Relaxed structures: In5GaP6

Films of In5GaP6 with (100) faces were cut to different thicknesses. Each has the bulk's composition, and bare surfaces. Indices refer to the conventional cell of the ordered crystal (C2). On the cubic axes of the simpler crystal in which Ga and In aren't told apart, (100) is of the type {110}. The in-plane lattice was held at the bulk's, and all atoms relaxed.

In5GaP6 (C2), relaxed in PBEsol:
{"group": "C2", "cell": {"a": 12.97, "b": 5.801, "c": 8.213, "beta": 108.4}, "sites": [["Ga", "2a", 0, 0.6659, 0], ["In", "2b", 0, 0.6671, 0.5], ["In", "4c", 0.1642, 0.1671, 0.3273], ["In", "4c", 0.1664, 0.1661, 0.8379], ["P", "4c", 0.0015, 0.4303, 0.7628], ["P", "4c", 0.1584, 0.8997, 0.0787], ["P", "4c", 0.167, 0.9202, 0.5839]]}

In5GaP6 (C2), relaxed in r2SCAN+D3(BJ):
{"group": "C2", "cell": {"a": 12.968, "b": 5.802, "c": 8.211, "beta": 108.39}, "sites": [["Ga", "2b", 0, 0.6659, 0.5], ["In", "2a", 0, 0.667, 0], ["In", "4c", 0.1642, 0.1672, 0.8272], ["In", "4c", 0.1664, 0.1662, 0.3379], ["P", "4c", 0.0016, 0.4305, 0.2632], ["P", "4c", 0.1582, 0.8994, 0.5785], ["P", "4c", 0.167, 0.9203, 0.0838]]}

The (100) surface of In5GaP6 (C2), 6.2 Å film, relaxed in HSE06:
12
Lattice="5.8288 0 0 0 8.2406 0 0 0 17.1105" pbc="T T F"
P 2.456 6.186 6.255
P 2.288 2.066 6.404
In 3.696 0.035 6.846
In 3.696 4.097 6.846
P 5.602 0.098 8.555
Ga 1.197 2.066 8.555
P 5.602 4.034 8.555
In 1.216 6.186 8.555
In 3.696 0.035 10.265
In 3.696 4.097 10.265
P 2.288 2.066 10.707
P 2.456 6.186 10.856

The (100) surface of In5GaP6 (C2), 6.2 Å film, relaxed in PBEsol:
12
Lattice="5.8005 -0.0001 0 -0.0001 8.213 0 0 0 17.1105" pbc="T T F"
P 2.435 6.166 6.243
P 2.259 2.059 6.4
In 3.673 0.035 6.866
In 3.673 4.083 6.866
P 5.59 0.101 8.555
Ga 1.211 2.059 8.555
P 5.59 4.017 8.555
In 1.233 6.166 8.555
In 3.673 0.035 10.245
In 3.673 4.083 10.245
P 2.259 2.059 10.71
P 2.435 6.166 10.868

The (100) surface of In5GaP6 (C2), 6.2 Å film, relaxed in r2SCAN:
12
Lattice="5.8284 0 0 0 8.2477 0 0 0 17.1105" pbc="T T F"
P 2.456 6.192 6.248
P 2.278 2.068 6.405
In 3.695 0.037 6.845
In 3.695 4.099 6.845
P 5.608 0.103 8.555
Ga 1.199 2.068 8.555
P 5.608 4.033 8.555
In 1.222 6.192 8.555
In 3.695 0.037 10.266
In 3.695 4.099 10.266
P 2.278 2.068 10.706
P 2.456 6.192 10.863

The (100) surface of In5GaP6 (C2), 6.2 Å film, relaxed in r2SCAN+D3(BJ):
12
Lattice="5.8017 0 0 0 8.212 0 0 0 17.1105" pbc="T T F"
P 2.439 6.165 6.243
P 2.261 2.059 6.402
In 3.682 0.037 6.842
In 3.682 4.081 6.842
P 5.583 0.102 8.555
Ga 1.198 2.059 8.555
P 5.583 4.016 8.555
In 1.222 6.165 8.555
In 3.682 0.037 10.268
In 3.682 4.081 10.268
P 2.261 2.059 10.708
P 2.439 6.165 10.868

The (100) surface of In5GaP6 (C2), 12.3 Å film, relaxed in HSE06:
24
Lattice="5.8288 0 0 0 8.2406 0 0 0 23.2637" pbc="T T F"
P 2.433 6.19 6.218
P 2.217 2.065 6.403
In 3.586 4.091 6.941
In 3.591 0.043 6.952
In 1.073 6.186 8.392
Ga 1.066 2.069 8.48
P 5.519 0.101 8.576
P 5.513 4.034 8.564
P 2.425 2.066 10.479
P 2.512 6.191 10.533
In 3.974 0.033 10.641
In 3.98 4.103 10.641
In 1.059 2.044 12.623
In 1.066 6.215 12.623
P 5.426 4.127 12.73
P 5.34 0.012 12.785
P 2.604 1.977 14.688
P 2.598 6.284 14.7
Ga 3.98 0.009 14.784
In 3.987 4.132 14.872
In 0.676 2.034 16.312
In 0.672 6.227 16.323
P 5.131 0.013 16.861
P 5.347 4.128 17.046

The (100) surface of In5GaP6 (C2), 12.3 Å film, relaxed in PBEsol:
24
Lattice="5.8005 -0.0001 0 -0.0001 8.213 0 0 0 23.2637" pbc="T T F"
P 2.416 6.169 6.221
P 2.188 2.058 6.413
In 3.563 0.044 6.991
In 3.558 4.076 6.979
In 1.073 6.165 8.399
Ga 1.068 2.062 8.494
P 5.502 0.104 8.593
P 5.495 4.016 8.581
P 2.415 2.059 10.479
P 2.502 6.17 10.532
In 3.959 0.033 10.646
In 3.964 4.089 10.647
In 1.058 2.037 12.618
In 1.064 6.195 12.616
P 5.403 4.114 12.732
P 5.316 0.012 12.785
P 2.602 1.967 14.671
P 2.594 6.267 14.683
Ga 3.968 0.008 14.77
In 3.974 4.119 14.865
In 0.662 2.027 16.273
In 0.658 6.207 16.285
P 5.088 0.013 16.851
P 5.316 4.114 17.043

The (100) surface of In5GaP6 (C2), 12.3 Å film, relaxed in r2SCAN:
24
Lattice="5.8284 0 0 0 8.2477 0 0 0 23.2637" pbc="T T F"
P 2.433 6.195 6.209
P 2.205 2.067 6.403
In 3.584 4.093 6.939
In 3.588 0.045 6.95
In 1.075 6.191 8.387
Ga 1.067 2.071 8.48
P 5.524 0.106 8.574
P 5.517 4.032 8.561
P 2.423 2.067 10.474
P 2.514 6.196 10.531
In 3.976 0.035 10.64
In 3.981 4.105 10.641
In 1.061 2.045 12.624
In 1.067 6.222 12.623
P 5.428 4.131 12.733
P 5.337 0.012 12.79
P 2.609 1.974 14.69
P 2.602 6.295 14.703
Ga 3.981 0.009 14.783
In 3.989 4.136 14.877
In 0.674 2.034 16.314
In 0.669 6.234 16.325
P 5.119 0.013 16.861
P 5.347 4.132 17.055

The (100) surface of In5GaP6 (C2), 12.3 Å film, relaxed in r2SCAN+D3(BJ):
24
Lattice="5.8017 0 0 0 8.212 0 0 0 23.2637" pbc="T T F"
P 2.418 6.169 6.213
P 2.188 2.058 6.409
In 3.569 4.074 6.95
In 3.573 0.045 6.961
In 1.072 6.164 8.394
Ga 1.064 2.062 8.489
P 5.499 0.105 8.587
P 5.491 4.014 8.575
P 2.412 2.058 10.475
P 2.503 6.169 10.532
In 3.959 0.035 10.646
In 3.964 4.087 10.648
In 1.058 2.036 12.618
In 1.063 6.195 12.616
P 5.404 4.113 12.732
P 5.313 0.012 12.789
P 2.598 1.965 14.677
P 2.59 6.268 14.689
Ga 3.965 0.008 14.775
In 3.972 4.119 14.87
In 0.672 2.025 16.303
In 0.668 6.208 16.314
P 5.089 0.013 16.855
P 5.318 4.114 17.051

The (100) surface of In5GaP6 (C2), 18.5 Å film, relaxed in HSE06:
36
Lattice="5.8288 0 0 0 8.2406 0 0 0 29.417" pbc="T T F"
P 2.399 6.193 6.21
P 2.185 2.062 6.394
In 3.564 0.043 6.937
In 3.556 4.091 6.915
In 1.048 6.187 8.391
Ga 1.04 2.068 8.476
P 5.485 4.034 8.532
P 5.491 0.101 8.562
P 2.39 2.065 10.481
P 2.476 6.192 10.541
In 3.938 0.034 10.616
In 3.945 4.104 10.597
In 1.035 2.033 12.647
P 5.428 4.128 12.658
In 1.04 6.229 12.653
P 5.313 0.014 12.757
Ga 3.936 0.012 14.709
P 2.559 1.975 14.701
In 3.943 4.132 14.709
P 2.559 6.289 14.716
P 5.313 0.01 16.66
In 1.04 2.035 16.765
P 5.428 4.136 16.759
In 1.035 6.231 16.77
In 3.945 4.16 18.821
In 3.938 8.23 18.801
P 2.476 2.071 18.877
P 2.39 6.199 18.936
P 5.485 4.23 20.885
Ga 1.04 6.196 20.941
P 5.491 8.163 20.855
In 1.048 2.077 21.026
In 3.556 4.173 22.502
In 3.564 8.221 22.48
P 2.185 6.202 23.023
P 2.399 2.071 23.207

The (100) surface of In5GaP6 (C2), 18.5 Å film, relaxed in PBEsol:
36
Lattice="5.8005 -0.0001 0 -0.0001 8.213 0 0 0 29.417" pbc="T T F"
P 2.38 6.173 6.226
P 2.155 2.054 6.417
In 3.536 0.044 6.989
In 3.527 4.076 6.964
In 1.049 6.165 8.412
Ga 1.042 2.062 8.504
P 5.475 0.104 8.591
P 5.467 4.016 8.559
P 2.379 2.058 10.495
In 3.921 0.034 10.631
In 3.929 4.09 10.613
P 2.466 6.171 10.554
In 1.033 2.024 12.655
P 5.406 4.114 12.668
In 1.038 6.211 12.66
P 5.286 0.014 12.769
Ga 3.918 0.012 14.709
P 2.551 1.965 14.702
In 3.922 4.118 14.709
P 2.551 6.272 14.716
P 5.285 0.009 16.649
P 5.406 4.122 16.749
In 1.037 2.026 16.757
In 1.033 6.212 16.762
In 3.928 4.146 18.804
In 3.92 8.202 18.786
P 2.465 2.065 18.863
P 2.378 6.178 18.922
P 5.474 8.132 20.826
P 5.466 4.22 20.858
Ga 1.041 6.175 20.914
In 1.048 2.071 21.005
In 3.535 8.193 22.429
In 3.526 4.16 22.453
P 2.154 6.182 23.001
P 2.379 2.063 23.191

The (100) surface of In5GaP6 (C2), 18.5 Å film, relaxed in r2SCAN:
36
Lattice="5.8284 0 0 0 8.2477 0 0 0 29.417" pbc="T T F"
P 2.398 6.198 6.2
P 2.174 2.063 6.393
In 3.561 0.045 6.935
In 3.552 4.092 6.912
In 1.05 6.192 8.386
Ga 1.04 2.07 8.475
P 5.489 4.032 8.528
P 5.496 0.106 8.56
P 2.386 2.066 10.475
P 2.478 6.198 10.538
In 3.938 0.035 10.614
In 3.946 4.106 10.594
In 1.037 2.033 12.646
P 5.431 4.132 12.658
In 1.042 6.237 12.652
P 5.308 0.014 12.761
Ga 3.937 0.012 14.709
P 2.564 1.971 14.701
In 3.942 4.136 14.709
P 2.564 6.3 14.717
P 5.308 0.009 16.656
In 1.041 2.034 16.765
P 5.43 4.139 16.759
In 1.037 6.238 16.771
In 3.946 4.165 18.823
In 3.938 8.236 18.803
P 2.477 2.073 18.879
P 2.386 6.205 18.942
P 5.488 4.239 20.89
Ga 1.04 6.201 20.943
P 5.496 8.166 20.858
In 1.049 2.08 21.031
In 3.552 4.178 22.505
In 3.561 8.227 22.482
P 2.173 6.208 23.025
P 2.397 2.073 23.217

The (100) surface of In5GaP6 (C2), 18.5 Å film, relaxed in r2SCAN+D3(BJ):
36
Lattice="5.8017 0 0 0 8.212 0 0 0 29.417" pbc="T T F"
P 2.382 6.171 6.218
P 2.155 2.054 6.413
In 3.537 4.074 6.935
In 3.546 0.045 6.959
In 1.047 6.164 8.407
Ga 1.037 2.061 8.497
P 5.471 0.105 8.585
P 5.463 4.014 8.553
P 2.375 2.058 10.491
In 3.921 0.035 10.631
In 3.929 4.088 10.613
P 2.466 6.171 10.553
In 1.033 2.023 12.655
P 5.407 4.114 12.668
In 1.038 6.21 12.66
P 5.284 0.014 12.77
Ga 3.92 0.012 14.709
P 2.553 1.962 14.701
In 3.923 4.118 14.709
P 2.553 6.273 14.716
P 5.284 0.009 16.647
P 5.407 4.121 16.749
In 1.038 2.025 16.757
In 1.033 6.212 16.762
In 3.929 4.147 18.804
In 3.921 8.2 18.786
P 2.466 2.064 18.864
P 2.375 6.178 18.926
P 5.471 8.13 20.832
P 5.463 4.221 20.864
Ga 1.037 6.174 20.92
In 1.047 2.071 21.01
In 3.537 4.161 22.482
In 3.546 8.19 22.459
P 2.155 6.182 23.004
P 2.382 2.064 23.199
